Relaxed structures: Sc2AsS

In Sc2AsS, one Sc atom in 14 was replaced by Mo or La. All runs used one cell of 28 atoms, in which the atoms and the lattice relaxed.

Sc2AsS (R-3m), relaxed in r2SCAN+SOC:
{"group": "R-3m", "cell": {"a": 3.782, "c": 18.524}, "sites": [["As", "3a", 0, 0, 0], ["S", "3b", 0, 0, 0.5], ["Sc", "6c", 0, 0, 0.2496]]}

Mo substituting for Sc in Sc2AsS (R-3m), 1 in 14, relaxed in r2SCAN:
{"group": "R3", "cell": {"a": 9.97, "c": 18.384}, "sites": [["As", "3a", 0, 0, 0.0016], ["As", "9b", 0.0442, 0.2256, 0.669], ["As", "9b", 0.1447, 0.717, 0.999], ["Mo", "3a", 0, 0, 0.77], ["S", "3a", 0, 0, 0.4985], ["S", "9b", 0.0462, 0.2388, 0.1659], ["S", "9b", 0.1398, 0.7146, 0.5003], ["Sc", "3a", 0, 0, 0.2484], ["Sc", "9b", 0.046, 0.229, 0.9116], ["Sc", "9b", 0.0505, 0.2433, 0.4165], ["Sc", "9b", 0.1397, 0.7128, 0.2484], ["Sc", "9b", 0.1398, 0.7164, 0.7498]]}

Mo substituting for Sc in Sc2AsS (R-3m), 1 in 14, relaxed in PBEsol:
{"group": "R3", "cell": {"a": 9.834, "c": 18.205}, "sites": [["As", "3a", 0, 0, 0.0018], ["As", "9b", 0.0433, 0.2217, 0.6691], ["As", "9b", 0.1449, 0.7169, 0.9992], ["Mo", "3a", 0, 0, 0.7701], ["S", "3a", 0, 0, 0.4981], ["S", "9b", 0.0457, 0.2384, 0.1657], ["S", "9b", 0.1412, 0.7138, 0.5006], ["Sc", "3a", 0, 0, 0.2472], ["Sc", "9b", 0.0455, 0.2306, 0.9121], ["Sc", "9b", 0.0511, 0.2437, 0.4175], ["Sc", "9b", 0.138, 0.7125, 0.2459], ["Sc", "9b", 0.1399, 0.7167, 0.7509]]}

Mo substituting for Sc in Sc2AsS (R-3m), 1 in 14, relaxed in r2SCAN+SOC:
{"group": "R3", "cell": {"a": 9.969, "c": 18.385}, "sites": [["As", "3a", 0, 0, 0.9984], ["As", "9b", 0.0503, 0.8114, 0.6676], ["As", "9b", 0.1518, 0.4409, 0.9977], ["Mo", "3a", 0, 0, 0.2301], ["S", "3a", 0, 0, 0.5014], ["S", "9b", 0.048, 0.8065, 0.1664], ["S", "9b", 0.1407, 0.4279, 0.5008], ["Sc", "3a", 0, 0, 0.7517], ["Sc", "9b", 0.0462, 0.8064, 0.4182], ["Sc", "9b", 0.0497, 0.8065, 0.9169], ["Sc", "9b", 0.1404, 0.4234, 0.2502], ["Sc", "9b", 0.1504, 0.4377, 0.7551]]}

Mo substituting for Sc in Sc2AsS (R-3m), 1 in 14, relaxed in HSE06:
{"group": "R3", "cell": {"a": 9.949, "c": 18.304}, "sites": [["As", "3a", 0, 0, 0.9981], ["As", "9b", 0.051, 0.8117, 0.668], ["As", "9b", 0.1532, 0.4425, 0.9971], ["Mo", "3a", 0, 0, 0.2265], ["S", "3a", 0, 0, 0.5018], ["S", "9b", 0.0484, 0.805, 0.1664], ["S", "9b", 0.1404, 0.4277, 0.5009], ["Sc", "3a", 0, 0, 0.752], ["Sc", "9b", 0.0469, 0.8069, 0.418], ["Sc", "9b", 0.0495, 0.8063, 0.9171], ["Sc", "9b", 0.1402, 0.4235, 0.2505], ["Sc", "9b", 0.1517, 0.4396, 0.756]]}

La substituting for Sc in Sc2AsS (R-3m), 1 in 14, relaxed in r2SCAN:
{"group": "R3", "cell": {"a": 10.12, "c": 18.715}, "sites": [["As", "3a", 0, 0, 0.0016], ["As", "9b", 0.0451, 0.809, 0.6665], ["As", "9b", 0.1337, 0.4147, 0.0032], ["La", "3a", 0, 0, 0.2465], ["S", "3a", 0, 0, 0.4996], ["S", "9b", 0.0528, 0.7964, 0.1631], ["S", "9b", 0.1425, 0.4304, 0.5003], ["Sc", "3a", 0, 0, 0.7503], ["Sc", "9b", 0.0441, 0.8105, 0.917], ["Sc", "9b", 0.0526, 0.8139, 0.4158], ["Sc", "9b", 0.143, 0.4317, 0.2501], ["Sc", "9b", 0.1483, 0.4263, 0.7513]]}

La substituting for Sc in Sc2AsS (R-3m), 1 in 14, relaxed in PBEsol:
{"group": "R3", "cell": {"a": 9.993, "c": 18.484}, "sites": [["As", "3a", 0, 0, 0.9986], ["As", "9b", 0.0534, 0.2532, 0.6635], ["As", "9b", 0.1422, 0.7118, 0.0001], ["La", "3a", 0, 0, 0.7535], ["S", "3a", 0, 0, 0.5004], ["S", "9b", 0.0454, 0.2364, 0.1665], ["S", "9b", 0.1303, 0.7202, 0.5035], ["Sc", "3a", 0, 0, 0.2487], ["Sc", "9b", 0.0447, 0.2351, 0.4177], ["Sc", "9b", 0.0557, 0.2399, 0.9139], ["Sc", "9b", 0.1435, 0.7104, 0.751], ["Sc", "9b", 0.1486, 0.7202, 0.25]]}

La substituting for Sc in Sc2AsS (R-3m), 1 in 14, relaxed in r2SCAN+SOC:
{"group": "R3", "cell": {"a": 10.12, "c": 18.708}, "sites": [["As", "3a", 0, 0, 0.9984], ["As", "9b", 0.0525, 0.252, 0.6635], ["As", "9b", 0.1423, 0.7118, 0.0002], ["La", "3a", 0, 0, 0.7535], ["S", "3a", 0, 0, 0.5004], ["S", "9b", 0.0454, 0.2362, 0.1664], ["S", "9b", 0.1298, 0.7195, 0.5035], ["Sc", "3a", 0, 0, 0.2496], ["Sc", "9b", 0.0446, 0.235, 0.4165], ["Sc", "9b", 0.0554, 0.2404, 0.9154], ["Sc", "9b", 0.1439, 0.7108, 0.7497], ["Sc", "9b", 0.1472, 0.7193, 0.2509]]}

La substituting for Sc in Sc2AsS (R-3m), 1 in 14, relaxed in HSE06:
{"group": "R3", "cell": {"a": 10.088, "c": 18.643}, "sites": [["As", "3a", 0, 0, 0.9986], ["As", "9b", 0.0526, 0.2524, 0.6634], ["As", "9b", 0.1426, 0.7121, 0.0002], ["La", "3a", 0, 0, 0.7536], ["S", "3a", 0, 0, 0.5004], ["S", "9b", 0.0454, 0.2364, 0.1664], ["S", "9b", 0.1291, 0.7195, 0.5035], ["Sc", "3a", 0, 0, 0.2495], ["Sc", "9b", 0.0453, 0.2359, 0.4167], ["Sc", "9b", 0.0551, 0.2395, 0.9149], ["Sc", "9b", 0.1435, 0.7109, 0.7498], ["Sc", "9b", 0.1472, 0.719, 0.2512]]}
